Relaxed structures: Sr2TaNO3

Biaxial strain was applied to Sr2TaNO3 in the (001) plane. Positive strain is tensile. Indices refer to the conventional cell of the ordered crystal (Immm). On the tetragonal axes of the simpler crystal in which N and O aren't told apart, (001) is of the type {001}. The atoms and the rest of the lattice relaxed, so that the only stress is the imposed one.

Sr2TaNO3 (Immm), unstable to distortion according to a learned potential, relaxed in HSE06 (VASP):
{"group": "Immm", "cell": {"a": 4.004, "b": 4.053, "c": 12.65}, "sites": [["N", "2d", 0, 0.5, 0], ["O", "2b", 0, 0.5, 0.5], ["O", "4i", 0, 0, 0.1601], ["Sr", "4i", 0, 0, 0.3548], ["Ta", "2a", 0, 0, 0]]}

Sr2TaNO3 (Immm), unstable to distortion according to a learned potential, relaxed in PBEsol (Quantum ESPRESSO):
{"group": "Immm", "cell": {"a": 3.994, "b": 4.05, "c": 12.55}, "sites": [["N", "2d", 0, 0.5, 0], ["O", "2b", 0, 0.5, 0.5], ["O", "4i", 0, 0, 0.1616], ["Sr", "4i", 0, 0, 0.3553], ["Ta", "2a", 0, 0, 0]]}

Sr2TaNO3 (Immm), unstable to distortion according to a learned potential, relaxed in r2SCAN (VASP):
{"group": "Immm", "cell": {"a": 4.01, "b": 4.059, "c": 12.693}, "sites": [["N", "2d", 0, 0.5, 0], ["O", "2b", 0, 0.5, 0.5], ["O", "4i", 0, 0, 0.1605], ["Sr", "4i", 0, 0, 0.3547], ["Ta", "2a", 0, 0, 0]]}

Sr2TaNO3 (Immm), unstable to distortion according to a learned potential, relaxed in N12 (VASP):
{"group": "Immm", "cell": {"a": 3.981, "b": 4.026, "c": 12.553}, "sites": [["N", "2d", 0, 0.5, 0], ["O", "2b", 0, 0.5, 0.5], ["O", "4i", 0, 0, 0.1608], ["Sr", "4i", 0, 0, 0.355], ["Ta", "2a", 0, 0, 0]]}

Sr2TaNO3 (Immm), -1.5% biaxial strain in the (001) plane, relaxed in HSE06 (VASP):
{"group": "Immm", "cell": {"a": 3.943, "b": 3.992, "c": 12.769}, "sites": [["N", "2d", 0, 0.5, 0], ["O", "2b", 0, 0.5, 0.5], ["O", "4i", 0, 0, 0.1599], ["Sr", "4i", 0, 0, 0.3538], ["Ta", "2a", 0, 0, 0]]}

Sr2TaNO3 (Immm), -1.5% biaxial strain in the (001) plane, relaxed in PBEsol (Quantum ESPRESSO):
{"group": "Immm", "cell": {"a": 3.934, "b": 3.989, "c": 12.664}, "sites": [["N", "2d", 0, 0.5, 0], ["O", "2b", 0, 0.5, 0.5], ["O", "4i", 0, 0, 0.1613], ["Sr", "4i", 0, 0, 0.3542], ["Ta", "2a", 0, 0, 0]]}

Sr2TaNO3 (Immm), -1.5% biaxial strain in the (001) plane, relaxed in r2SCAN (VASP):
{"group": "Immm", "cell": {"a": 3.95, "b": 3.998, "c": 12.808}, "sites": [["N", "2d", 0, 0.5, 0], ["O", "2b", 0, 0.5, 0.5], ["O", "4i", 0, 0, 0.1603], ["Sr", "4i", 0, 0, 0.3536], ["Ta", "2a", 0, 0, 0]]}

Sr2TaNO3 (Immm), -1.5% biaxial strain in the (001) plane, relaxed in N12 (VASP):
{"group": "Immm", "cell": {"a": 3.921, "b": 3.966, "c": 12.669}, "sites": [["N", "2d", 0, 0.5, 0], ["O", "2b", 0, 0.5, 0.5], ["O", "4i", 0, 0, 0.1606], ["Sr", "4i", 0, 0, 0.3539], ["Ta", "2a", 0, 0, 0]]}

Sr2TaNO3 (Immm), +1.5% biaxial strain in the (001) plane, relaxed in HSE06 (VASP):
{"group": "Immm", "cell": {"a": 4.064, "b": 4.114, "c": 12.537}, "sites": [["N", "2d", 0, 0.5, 0], ["O", "2b", 0, 0.5, 0.5], ["O", "4i", 0, 0, 0.1604], ["Sr", "4i", 0, 0, 0.3559], ["Ta", "2a", 0, 0, 0]]}

Sr2TaNO3 (Immm), +1.5% biaxial strain in the (001) plane, relaxed in PBEsol (Quantum ESPRESSO):
{"group": "Immm", "cell": {"a": 4.054, "b": 4.111, "c": 12.442}, "sites": [["N", "2d", 0, 0.5, 0], ["O", "2b", 0, 0.5, 0.5], ["O", "4i", 0, 0, 0.1619], ["Sr", "4i", 0, 0, 0.3564], ["Ta", "2a", 0, 0, 0]]}

Sr2TaNO3 (Immm), +1.5% biaxial strain in the (001) plane, relaxed in r2SCAN (VASP):
{"group": "Immm", "cell": {"a": 4.07, "b": 4.12, "c": 12.581}, "sites": [["N", "2d", 0, 0.5, 0], ["O", "2b", 0, 0.5, 0.5], ["O", "4i", 0, 0, 0.1608], ["Sr", "4i", 0, 0, 0.3557], ["Ta", "2a", 0, 0, 0]]}

Sr2TaNO3 (Immm), +1.5% biaxial strain in the (001) plane, relaxed in N12 (VASP):
{"group": "Immm", "cell": {"a": 4.041, "b": 4.086, "c": 12.442}, "sites": [["N", "2d", 0, 0.5, 0], ["O", "2b", 0, 0.5, 0.5], ["O", "4i", 0, 0, 0.161], ["Sr", "4i", 0, 0, 0.356], ["Ta", "2a", 0, 0, 0]]}

Sr2TaNO3 (Immm), +3% biaxial strain in the (001) plane, relaxed in HSE06 (VASP):
{"group": "Immm", "cell": {"a": 4.124, "b": 4.175, "c": 12.429}, "sites": [["N", "2d", 0, 0.5, 0], ["O", "2b", 0, 0.5, 0.5], ["O", "4i", 0, 0, 0.1607], ["Sr", "4i", 0, 0, 0.357], ["Ta", "2a", 0, 0, 0]]}

Sr2TaNO3 (Immm), +3% biaxial strain in the (001) plane, relaxed in PBEsol (Quantum ESPRESSO):
{"group": "Immm", "cell": {"a": 4.113, "b": 4.171, "c": 12.338}, "sites": [["N", "2d", 0, 0.5, 0], ["O", "2b", 0, 0.5, 0.5], ["O", "4i", 0, 0, 0.1622], ["Sr", "4i", 0, 0, 0.3574], ["Ta", "2a", 0, 0, 0]]}

Sr2TaNO3 (Immm), +3% biaxial strain in the (001) plane, relaxed in r2SCAN (VASP):
{"group": "Immm", "cell": {"a": 4.13, "b": 4.18, "c": 12.475}, "sites": [["N", "2d", 0, 0.5, 0], ["O", "2b", 0, 0.5, 0.5], ["O", "4i", 0, 0, 0.161], ["Sr", "4i", 0, 0, 0.3568], ["Ta", "2a", 0, 0, 0]]}

Sr2TaNO3 (Immm), +3% biaxial strain in the (001) plane, relaxed in N12 (VASP):
{"group": "Immm", "cell": {"a": 4.101, "b": 4.147, "c": 12.334}, "sites": [["N", "2d", 0, 0.5, 0], ["O", "2b", 0, 0.5, 0.5], ["O", "4i", 0, 0, 0.1613], ["Sr", "4i", 0, 0, 0.3571], ["Ta", "2a", 0, 0, 0]]}

Sr2TaNO3 (Immm), +3% biaxial strain in the (001) plane, other dimensions held, relaxed in HSE06 (VASP):
{"group": "Immm", "cell": {"a": 4.124, "b": 4.175, "c": 12.65}, "sites": [["N", "2d", 0, 0.5, 0], ["O", "2b", 0, 0.5, 0.5], ["O", "4i", 0, 0, 0.159], ["Sr", "4i", 0, 0, 0.3568], ["Ta", "2a", 0, 0, 0]]}

Sr2TaNO3 (Immm), +3% biaxial strain in the (001) plane, other dimensions held, relaxed in PBEsol (Quantum ESPRESSO):
{"group": "Immm", "cell": {"a": 4.113, "b": 4.171, "c": 12.55}, "sites": [["N", "2d", 0, 0.5, 0], ["O", "2b", 0, 0.5, 0.5], ["O", "4i", 0, 0, 0.1607], ["Sr", "4i", 0, 0, 0.3571], ["Ta", "2a", 0, 0, 0]]}

Sr2TaNO3 (Immm), +3% biaxial strain in the (001) plane, other dimensions held, relaxed in r2SCAN (VASP):
{"group": "Immm", "cell": {"a": 4.13, "b": 4.18, "c": 12.693}, "sites": [["N", "2d", 0, 0.5, 0], ["O", "2b", 0, 0.5, 0.5], ["O", "4i", 0, 0, 0.1595], ["Sr", "4i", 0, 0, 0.3565], ["Ta", "2a", 0, 0, 0]]}

Sr2TaNO3 (Immm), +3% biaxial strain in the (001) plane, other dimensions held, relaxed in N12 (VASP):
{"group": "Immm", "cell": {"a": 4.101, "b": 4.147, "c": 12.553}, "sites": [["N", "2d", 0, 0.5, 0], ["O", "2b", 0, 0.5, 0.5], ["O", "4i", 0, 0, 0.1598], ["Sr", "4i", 0, 0, 0.3567], ["Ta", "2a", 0, 0, 0]]}
